Relaxed structures: Ag2HgSnSTe3

In Ag2HgSnSTe3, one Sn atom in 4 was replaced by Ge or Pb. All runs used one cell of 32 atoms, in which the atoms and the lattice relaxed.

Ag2HgSnSTe3 (Cm), relaxed in r2SCAN:
{"group": "Cm", "cell": {"a": 8.811, "b": 9.01, "c": 7.679, "beta": 124.6}, "sites": [["Ag", "4b", 0.4905, 0.279, 0.0015], ["Hg", "2a", 0.0039, 0.5, 0.4737], ["S", "2a", 0.1238, 0, 0.243], ["Sn", "2a", 0.0061, 0, 0.465], ["Te", "2a", 0.1192, 0.5, 0.1961], ["Te", "4b", 0.1112, 0.244, 0.7324]]}

Ag2HgSnSTe3 (Cm), relaxed in r2SCAN+rVV10:
{"group": "Cm", "cell": {"a": 8.74, "b": 8.952, "c": 7.618, "beta": 124.7}, "sites": [["Ag", "4b", 0.4852, 0.2808, 0.003], ["Hg", "2a", 0.013, 0.5, 0.474], ["S", "2a", 0.1301, 0, 0.2449], ["Sn", "2a", 0.0098, 0, 0.4654], ["Te", "2a", 0.1205, 0.5, 0.1905], ["Te", "4b", 0.1065, 0.2447, 0.7325]]}

Ag2HgSnSTe3 (Cm), relaxed in HSE06:
{"group": "Cm", "cell": {"a": 8.811, "b": 8.98, "c": 7.707, "beta": 124.24}, "sites": [["Ag", "4b", 0.4958, 0.2772, 0.9995], ["Hg", "2a", 0.4954, 0, 0.4746], ["S", "2a", 0.1198, 0, 0.2449], ["Sn", "2a", 0.0015, 0, 0.4646], ["Te", "2a", 0.119, 0.5, 0.2036], ["Te", "4b", 0.1146, 0.2432, 0.7295]]}

Ag2HgSnSTe3 (Cm), relaxed in HSE03:
{"group": "Cm", "cell": {"a": 8.83, "b": 8.994, "c": 7.711, "beta": 124.32}, "sites": [["Ag", "4b", 0.4949, 0.2772, 0.9996], ["Hg", "2a", 0.4968, 0, 0.4749], ["S", "2a", 0.1203, 0, 0.2445], ["Sn", "2a", 0.0022, 0, 0.4643], ["Te", "2a", 0.1192, 0.5, 0.2028], ["Te", "4b", 0.1141, 0.2431, 0.73]]}

Ge substituting for Sn in Ag2HgSnSTe3 (Cm), 1 in 4, relaxed in r2SCAN:
32
Lattice="0 8.9639 0 -8.7504 -4.4819 6.2814 8.8753 4.4819 6.2513" pbc="T T T"
Te 0.228 4.482 1.21
S -0.093 0 1.682
Ge -1.965 0 2.904
Sn 2.477 4.482 2.88
Hg -1.986 4.482 2.988
Hg 2.588 8.964 3.066
Te -2.224 2.085 4.494
Te -2.224 6.879 4.494
Te 2.209 2.314 4.606
Te 2.209 6.65 4.606
Ag -4.448 -1.965 6.214
Ag -4.448 1.965 6.214
Ag -0.103 2.496 6.22
Ag -0.103 6.468 6.22
Ag 8.708 6.406 6.338
Ag 4.375 6.949 6.307
Ag 4.375 10.979 6.307
Ag 8.708 11.522 6.338
Te -4.097 4.482 7.438
Te 0.27 8.964 7.461
Te 4.781 4.482 7.57
S 0.125 4.482 7.743
S -4.272 0 7.773
S 4.506 8.964 7.796
Hg -1.921 0 9.236
Sn -1.865 4.482 9.151
Sn 2.494 8.964 9.173
Hg 2.512 4.482 9.264
Te 2.194 2.177 10.877
Te -2.152 2.301 10.855
Te -2.152 6.663 10.855
Te 2.194 6.787 10.877

Ge substituting for Sn in Ag2HgSnSTe3 (Cm), 1 in 4, relaxed in PBEsol:
32
Lattice="0 8.8966 0 -8.666 -4.4483 6.1611 8.8054 4.4483 6.1535" pbc="T T T"
Te 0.201 4.448 1.188
S -0.065 0 1.589
Ge -1.946 0 2.879
Hg -2.052 4.448 2.895
Sn 2.451 4.448 2.858
Hg 2.34 8.897 2.921
Te -2.161 2.098 4.456
Te -2.161 6.798 4.456
Te 2.235 2.267 4.568
Te 2.235 6.629 4.568
Ag -4.354 -1.977 6.108
Ag -4.354 1.977 6.108
Ag -0.032 2.459 6.113
Ag -0.032 6.438 6.113
Ag 8.698 6.385 6.227
Ag 4.392 6.878 6.213
Ag 4.392 10.915 6.213
Ag 8.698 11.408 6.227
Te -4.12 4.448 7.312
Te 0.249 8.897 7.331
Te 4.718 4.448 7.455
S -4.217 0 7.581
S 0.122 4.448 7.562
S 4.494 8.897 7.622
Hg -1.993 0 9.03
Sn -1.875 4.448 9.011
Hg 2.365 4.448 9.042
Sn 2.477 8.897 9.034
Te 2.227 2.192 10.725
Te -2.091 2.253 10.704
Te -2.091 6.644 10.704
Te 2.227 6.704 10.725

Ge substituting for Sn in Ag2HgSnSTe3 (Cm), 1 in 4, relaxed in r2SCAN+rVV10:
32
Lattice="0 8.9059 0 -8.6786 -4.453 6.2351 8.7879 4.453 6.1851" pbc="T T T"
Te 0.256 4.453 1.163
S -0.044 0 1.69
Ge -1.926 0 2.892
Sn 2.479 4.453 2.858
Hg -1.9 4.453 2.961
Hg 2.59 8.906 3.014
Te -2.248 2.081 4.456
Te -2.248 6.825 4.456
Te 2.148 2.29 4.56
Te 2.148 6.616 4.56
Ag -4.461 -1.939 6.181
Ag -4.461 1.939 6.181
Ag -0.155 2.497 6.17
Ag -0.155 6.409 6.17
Ag 8.582 6.347 6.281
Ag 4.282 6.915 6.258
Ag 4.282 10.896 6.258
Ag 8.582 11.465 6.281
Te -4.042 4.453 7.347
Te 0.293 8.906 7.358
Te 4.762 4.453 7.466
S -4.197 0 7.721
S 0.159 4.453 7.681
S 4.504 8.906 7.731
Sn -1.832 4.453 9.077
Sn 2.49 8.906 9.091
Hg -1.841 0 9.156
Hg 2.533 4.453 9.17
Te 2.127 2.171 10.773
Te -2.18 2.279 10.762
Te -2.18 6.627 10.762
Te 2.127 6.735 10.773

Ge substituting for Sn in Ag2HgSnSTe3 (Cm), 1 in 4, relaxed in HSE06:
32
Lattice="0 8.9379 0 -8.7263 -4.469 6.3312 8.8748 4.469 6.3343" pbc="T T T"
Te 0.191 4.469 1.271
S -0.132 0 1.691
Ge -1.992 0 2.931
Sn 2.434 4.469 2.917
Hg -2.073 4.469 3.008
Hg 2.471 8.938 3.094
Te -2.159 2.074 4.523
Te -2.159 6.864 4.523
Te 2.261 2.317 4.643
Te 2.261 6.621 4.643
Ag -4.361 -1.979 6.259
Ag -4.361 1.979 6.259
Ag -0.019 2.472 6.283
Ag -0.019 6.466 6.283
Ag 8.772 6.405 6.402
Ag 4.448 6.915 6.369
Ag 4.448 10.96 6.369
Ag 8.772 11.471 6.402
Te -4.126 4.469 7.567
Te 0.246 8.938 7.595
Te 4.752 4.469 7.71
S 0.09 4.469 7.846
S -4.303 0 7.854
S 4.467 8.938 7.896
Hg -2.003 0 9.321
Sn -1.894 4.469 9.251
Sn 2.468 8.938 9.278
Hg 2.433 4.469 9.364
Te -2.084 2.296 10.947
Te -2.084 6.642 10.947
Te 2.262 2.165 10.981
Te 2.262 6.773 10.981

Ge substituting for Sn in Ag2HgSnSTe3 (Cm), 1 in 4, relaxed in HSE03:
32
Lattice="0 8.9533 0 -8.7459 -4.4766 6.328 8.8945 4.4766 6.3309" pbc="T T T"
Te 0.195 4.477 1.267
S -0.131 0 1.687
Ge -1.994 0 2.928
Sn 2.445 4.477 2.914
Hg -2.071 4.477 3.009
Hg 2.487 8.953 3.096
Te -2.167 2.077 4.524
Te -2.167 6.876 4.524
Te 2.263 2.32 4.644
Te 2.263 6.633 4.644
Ag -4.377 -1.982 6.256
Ag -4.377 1.982 6.256
Ag -0.024 2.475 6.28
Ag -0.024 6.478 6.28
Ag 8.786 6.418 6.4
Ag 4.452 6.927 6.366
Ag 4.452 10.98 6.366
Ag 8.786 11.489 6.4
Te -4.131 4.477 7.557
Te 0.25 8.953 7.587
Te 4.764 4.477 7.702
S -4.308 0 7.847
S 0.092 4.477 7.838
S 4.481 8.953 7.889
Sn -1.895 4.477 9.244
Hg -2.001 0 9.318
Sn 2.477 8.953 9.272
Hg 2.444 4.477 9.361
Te -2.092 2.301 10.944
Te -2.092 6.653 10.944
Te 2.264 2.169 10.978
Te 2.264 6.784 10.978

Pb substituting for Sn in Ag2HgSnSTe3 (Cm), 1 in 4, relaxed in r2SCAN:
32
Lattice="0 9.0375 0 -8.7806 -4.5188 6.3433 8.8987 4.5188 6.3031" pbc="T T T"
Te 0.164 4.519 1.26
S 0.122 9.038 1.41
Pb -1.964 0 2.949
Hg 2.302 9.038 2.908
Sn 2.41 4.519 2.955
Hg -2.031 4.519 3.052
Te 2.207 2.29 4.612
Te 2.207 6.747 4.612
Te -2.228 2.262 4.721
Te -2.228 6.776 4.721
Ag -0.009 2.522 6.337
Ag -0.009 6.516 6.337
Ag 4.378 7.054 6.317
Ag 4.378 11.021 6.317
Ag -4.461 -2.003 6.393
Ag -4.461 2.003 6.393
Te 4.624 4.519 7.477
Te -4.153 4.519 7.595
Te 0.25 9.038 7.578
S -4.358 0 7.902
S 0.101 4.519 7.866
S 4.507 9.038 7.856
Hg -1.968 0 9.35
Sn -1.902 4.519 9.276
Hg 2.445 4.519 9.264
Sn 2.503 9.038 9.26
Te 2.306 2.221 10.931
Te 2.306 6.816 10.931
Te -2.149 2.319 10.969
Te -2.149 6.718 10.969
Ag 0.071 2.03 12.607
Ag 0.071 7.007 12.607

Pb substituting for Sn in Ag2HgSnSTe3 (Cm), 1 in 4, relaxed in PBEsol:
32
Lattice="0 8.9588 0 -8.7299 -4.4794 6.2017 8.8654 4.4794 6.1873" pbc="T T T"
Te 0.136 4.479 1.226
S 0.135 8.959 1.344
Hg 2.25 8.959 2.844
Pb -1.954 0 2.9
Hg -2.117 4.479 2.938
Sn 2.395 4.479 2.906
Te 2.221 2.246 4.564
Te 2.221 6.712 4.564
Te -2.194 2.269 4.657
Te -2.194 6.689 4.657
Ag 0.022 2.48 6.207
Ag 0.022 6.478 6.207
Ag 4.401 6.972 6.186
Ag 4.401 10.945 6.186
Ag -4.408 -2.002 6.253
Ag -4.408 2.002 6.253
Te 4.594 4.479 7.329
Te -4.14 4.479 7.429
Te 0.229 8.959 7.414
S 4.51 8.959 7.648
S -4.311 0 7.687
S 0.135 4.479 7.657
Hg -2.035 0 9.113
Sn -1.875 4.479 9.092
Hg 2.386 4.479 9.058
Sn 2.497 8.959 9.082
Te 2.325 2.227 10.751
Te -2.1 2.273 10.778
Te -2.1 6.686 10.778
Te 2.325 6.732 10.751
Ag 0.109 2.029 12.358
Ag 0.109 6.93 12.358

Pb substituting for Sn in Ag2HgSnSTe3 (Cm), 1 in 4, relaxed in r2SCAN+rVV10:
32
Lattice="0 8.9811 0 -8.7166 -4.4906 6.2968 8.8169 4.4906 6.2335" pbc="T T T"
Te 0.182 4.491 1.225
S 0.17 8.981 1.393
Pb -1.902 0 2.926
Sn 2.408 4.491 2.933
Hg 2.366 8.981 2.867
Hg -1.956 4.491 3.038
Te 2.142 2.265 4.567
Te 2.142 6.717 4.567
Te -2.259 2.246 4.682
Te -2.259 6.736 4.682
Ag 8.714 6.5 6.201
Ag 8.714 11.463 6.201
Ag -0.064 2.521 6.289
Ag -0.064 6.46 6.289
Ag 4.282 7.028 6.267
Ag 4.282 10.934 6.267
Ag -4.49 -1.971 6.352
Ag -4.49 1.971 6.352
Te 4.63 4.491 7.366
Te -4.084 4.491 7.485
Te 0.263 8.981 7.479
S 0.145 4.491 7.802
S 4.5 8.981 7.795
S -4.294 0 7.853
Sn -1.86 4.491 9.191
Hg 2.506 4.491 9.17
Sn 2.493 8.981 9.178
Hg -1.898 0 9.271
Te 2.23 2.219 10.827
Te 2.23 6.763 10.827
Te -2.192 2.303 10.868
Te -2.192 6.679 10.868

Pb substituting for Sn in Ag2HgSnSTe3 (Cm), 1 in 4, relaxed in HSE06:
32
Lattice="0 9.0045 0 -8.7691 -4.5022 6.383 8.8989 4.5022 6.3589" pbc="T T T"
Te 0.165 4.502 1.305
S 0.081 9.004 1.478
Pb -1.989 0 2.977
Hg -2.073 4.502 3.05
Sn 2.409 4.502 2.97
Hg 2.286 9.004 2.966
Te 2.229 2.294 4.632
Te 2.229 6.711 4.632
Te -2.198 2.242 4.719
Te -2.198 6.763 4.719
Ag 4.41 7.016 6.349
Ag 4.41 10.993 6.349
Ag -4.433 -2.009 6.417
Ag -4.433 2.009 6.417
Ag 0.016 2.499 6.38
Ag 0.016 6.505 6.38
Te 4.626 4.502 7.59
Te -4.155 4.502 7.68
Te 0.25 9.004 7.671
S 0.086 4.502 7.94
S 4.496 9.004 7.929
S -4.359 0 7.96
Sn -1.911 4.502 9.337
Sn 2.499 9.004 9.328
Hg -1.999 0 9.413
Hg 2.419 4.502 9.365
Te 2.322 2.202 11
Te -2.114 2.318 11.023
Te -2.114 6.686 11.023
Te 2.322 6.803 11
Ag 0.096 2.027 12.711
Ag 0.096 6.977 12.711

Pb substituting for Sn in Ag2HgSnSTe3 (Cm), 1 in 4, relaxed in HSE03:
32
Lattice="0 9.0266 0 -8.7796 -4.5133 6.3876 8.9058 4.5133 6.3583" pbc="T T T"
Te 0.161 4.513 1.303
S 0.089 9.027 1.466
Pb -1.986 0 2.98
Sn 2.408 4.513 2.975
Hg 2.282 9.027 2.954
Hg -2.083 4.513 3.05
Te 2.23 2.296 4.636
Te 2.23 6.731 4.636
Te -2.203 2.253 4.727
Te -2.203 6.774 4.727
Ag -4.437 -2.014 6.424
Ag -4.437 2.014 6.424
Ag 0.015 2.503 6.381
Ag 0.015 6.523 6.381
Ag 4.413 7.03 6.353
Ag 4.413 11.024 6.353
Te 4.626 4.513 7.587
Te -4.157 4.513 7.682
Te 0.246 9.027 7.672
S 0.087 4.513 7.937
S 4.495 9.027 7.925
S -4.369 0 7.963
Sn -1.91 4.513 9.344
Sn 2.499 9.027 9.334
Hg -2.009 0 9.415
Hg 2.41 4.513 9.357
Te 2.325 2.21 11.005
Te -2.119 2.321 11.032
Te -2.119 6.705 11.032
Te 2.325 6.816 11.005
Ag 0.096 2.034 12.714
Ag 0.096 6.992 12.714
